Computed properties of Y2Sc2AlN5 (Immm)

This crystal was derived from Y2Sc2InN5 (Immm; itself made from ScN by substitution) by replacing In by Al.

Structure relaxed by HSE06 in our DFT code. Relaxed separately: r2SCAN (our DFT code) and the machine-learned potential PET-OMAD-S.

Computing times, on virtual CPUs of a shared AMD EPYC server
Method | k-points | One run
HSE06 (our DFT code) | 8×8×8 | 54 s on 8 CPUs
r2SCAN (our DFT code) | 8×8×8 | 59 s on 1 CPU
r2SCAN+rVV10 (our DFT code) | 8×8×8 | 50 s on 1 CPU
RS-DDH (our DFT code) | 5×5×5 | 54 s on 2 CPUs
PET-OMAD-S | n/a | under 1 s on 1 CPU
One run is the wall time to compute the 10-atom cell from scratch, at fixed geometry with those k-points, plus any analysis of its bands, orbitals and charges, which differs between methods. One run of RS-DDH (our DFT code) leaves out the run for its permittivity.

A machine-learned potential finds that this structure, once disturbed, distorts and gains at least 19 meV per atom.

The crystal is orthorhombic (Immm). Its primitive cell in JSON:
{"lattice_angstrom": [[-3.2327, 0.0, 0.0], [0.0, 4.6488, 0.0], [1.6163, -2.3244, -8.1003]], "species": ["N", "N", "N", "N", "N", "Sc", "Sc", "Y", "Y", "Al"], "fractional": [[0.7917, 0.2917, 0.5834], [0.2083, 0.7083, 0.4166], [0.5924, 0.0924, 0.1847], [0.0, 0.5, 0.0], [0.4076, 0.9076, 0.8153], [0.8001, 0.8001, 0.6002], [0.1999, 0.1999, 0.3998], [0.5993, 0.5993, 0.1987], [0.4007, 0.4007, 0.8013], [0.0, 0.0, 0.0]]}

Property | Method and value
Band gap (eV) | HSE06 gives 1.33, r2SCAN gives 0.73
Formation energy (eV/atom) | HSE06 gives −1.627, r2SCAN gives −1.741, PET-OMAD-S gives −1.677
Volume per atom (Å³) | HSE06 gives 12.17, r2SCAN gives 12.27, PET-OMAD-S gives 12.03
Bulk modulus (GPa) | PET-OMAD-S gives 181

In HSE06 the gap is indirect. Local-orbital LDA in the program CP2K disagrees on the band gap, giving 0.18 eV. PBEsol in our DFT code disagrees on the band gap, giving 0.23 eV.

At 0 K, PBEsol in our DFT code finds it unstable, with imaginary vibration at the zone centre (down to 260i cm⁻¹).